Relaxed structures: In2AlAsSb2

Films of In2AlAsSb2 with (010) faces were cut to different thicknesses. Each has the bulk's composition, and bare surfaces. Indices refer to the conventional cell of the ordered crystal (Imm2). The in-plane lattice was held at the bulk's, and all atoms relaxed.

In2AlAsSb2 (Imm2), relaxed in r2SCAN (VASP):
{"group": "Imm2", "cell": {"a": 4.415, "b": 13.34, "c": 6.255}, "sites": [["Al", "2b", 0, 0.5, 0.0218], ["As", "2a", 0, 0, 0.725], ["In", "4d", 0, 0.1564, 0.9879], ["Sb", "4d", 0, 0.341, 0.7637]]}

In2AlAsSb2 (Imm2), relaxed in LDA (VASP):
{"group": "Imm2", "cell": {"a": 4.373, "b": 13.175, "c": 6.169}, "sites": [["Al", "2b", 0, 0.5, 0.0226], ["As", "2a", 0, 0, 0.7259], ["In", "4d", 0, 0.1567, 0.988], ["Sb", "4d", 0, 0.3405, 0.7627]]}

The (010) surface of In2AlAsSb2 (Imm2), 6.6 Å film, relaxed in r2SCAN (VASP):
6
Lattice="4.4151 0.0001 0 -0.0001 6.2558 0 0 0 17.2039" pbc="T T F"
Sb 0 1.441 6.18
In 2.207 2.983 6.905
Al 0 0.176 8.602
As 2.207 5.052 8.602
In 2.207 2.983 10.299
Sb 0 1.441 11.024

The (010) surface of In2AlAsSb2 (Imm2), 6.6 Å film, relaxed in LDA (VASP):
6
Lattice="4.3721 0 0 -0.0002 6.1671 0 0 0 17.2039" pbc="T T F"
Sb 0 1.421 6.194
In 2.186 2.928 6.944
Al 0 0.189 8.602
As 2.186 4.989 8.602
In 2.186 2.928 10.259
Sb 0 1.421 11.01

The (010) surface of In2AlAsSb2 (Imm2), 13.2 Å film, relaxed in r2SCAN (VASP):
12
Lattice="4.4151 0.0001 0 -0.0001 6.2558 0 0 0 23.7908" pbc="T T F"
Sb 0 1.394 6.145
In 2.207 2.83 7.044
Al 0 6.248 8.434
As 2.207 4.957 8.587
Sb 0 1.576 10.614
In 2.207 3.327 10.72
In 0 0.199 13.071
Sb 2.207 4.704 13.177
As 0 1.829 15.204
Al 2.207 3.12 15.357
In 0 5.958 16.746
Sb 2.207 4.522 17.646

The (010) surface of In2AlAsSb2 (Imm2), 13.2 Å film, relaxed in LDA (VASP):
12
Lattice="4.3721 0 0 -0.0002 6.1671 0 0 0 23.7908" pbc="T T F"
Sb 0 1.383 6.213
In 2.186 2.777 7.139
Al 0 6.159 8.477
As 2.186 4.893 8.637
Sb 0 1.557 10.636
In 2.186 3.275 10.734
In 0 0.192 13.057
Sb 2.186 4.64 13.155
As 0 1.809 15.153
Al 2.186 3.075 15.313
In 0 5.86 16.652
Sb 2.186 4.467 17.578

The (010) surface of In2AlAsSb2 (Imm2), 19.8 Å film, relaxed in r2SCAN (VASP):
18
Lattice="4.4151 0.0001 0 -0.0001 6.2558 0 0 0 30.3777" pbc="T T F"
Sb 0 1.358 6.104
In 2.207 2.801 6.99
Al 0 6.222 8.401
As 2.207 4.928 8.532
Sb 0 1.53 10.598
In 2.207 3.28 10.645
In 0 0.156 13.076
Sb 2.207 4.682 13.088
As 0 1.777 15.189
Al 2.207 3.046 15.189
In 0 0.156 17.302
Sb 2.207 4.682 17.29
In 2.207 3.28 19.733
Sb 0 1.53 19.78
As 2.207 4.928 21.845
Al 0 6.222 21.977
In 2.207 2.801 23.387
Sb 0 1.358 24.274

The (010) surface of In2AlAsSb2 (Imm2), 19.8 Å film, relaxed in LDA (VASP):
18
Lattice="4.3721 0 0 -0.0002 6.1671 0 0 0 30.3777" pbc="T T F"
Sb 0 1.348 6.215
In 2.186 2.75 7.125
Al 0 6.138 8.49
As 2.186 4.866 8.624
Sb 0 1.515 10.665
In 2.186 3.231 10.702
In 0 0.149 13.099
Sb 2.186 4.618 13.11
As 0 1.74 15.189
Al 2.186 2.991 15.189
In 0 0.149 17.278
Sb 2.186 4.618 17.268
Sb 0 1.515 19.713
In 2.186 3.231 19.676
As 2.186 4.866 21.754
Al 0 6.138 21.888
In 2.186 2.75 23.253
Sb 0 1.348 24.163
